Sr4HgSnS6 (P-3m1)

This crystal was derived from Pb4CdSnTe6 (P-3m1; itself made from PbTe by substitution) by replacing Cd by Hg, then replacing Te by S, then replacing Pb by Sr.

The geometry is from PBE (420 eV cutoff) under symmetry constraints. Values from the machine-learned potential PET-OMat-S follow a separate relaxation.

Computing times, on virtual CPUs of a shared Intel Xeon (Granite Rapids) server
Method | k-points | One run
PBE | 8×8×2 | 28 s on 1 CPU
PET-OMat-S | n/a | under 1 s on 1 CPU
One run is the wall time to compute the 12-atom cell from scratch, at fixed geometry with those k-points, plus any analysis of its bands, orbitals and charges, which differs between methods.

A machine-learned potential finds that this structure, once disturbed, distorts and gains at least 38 meV per atom. Spin-orbit coupling is left out of the properties listed below, though the crystal holds Hg. The formation energy's elemental references include the S8 molecule. In PBE, the valence edge lies off the points of symmetry and was only roughly located, which at times puts the hole mass 10% or more off.

Band gap (eV): PBE gives 1.27
Formation energy (eV/atom): PBE gives −1.479, PET-OMat-S gives −1.466
Volume per atom (Å³): PBE gives 26.37, PET-OMat-S gives 26.45
Harmonic-mean electron mass (m_e): PBE gives 0.478
Harmonic-mean hole mass (m_e): PBE gives 2.02

In PBE the gap is nearly direct.

At 0 K, PET-OMat-S finds it unstable against strain.

The crystal is trigonal (P-3m1). Its primitive cell in extended XYZ format, in Å:
12
Lattice="4.24 0 0 -2.12 3.672 0 0 0 20.3212" pbc="T T T"
Hg 0 0 0
Sn 0 0 10.161
S 0 2.448 8.45
S 0 0 4.948
S 2.12 1.224 1.468
S 0 2.448 18.854
S 0 0 15.374
S 2.12 1.224 11.871
Sr 2.12 1.224 6.709
Sr 0 2.448 3.183
Sr 2.12 1.224 17.138
Sr 0 2.448 13.612

Sr has 6 S at 2.99 to 3.02 Å; Sn has 6 S at 2.99 Å; Hg has 6 S at 2.85 Å.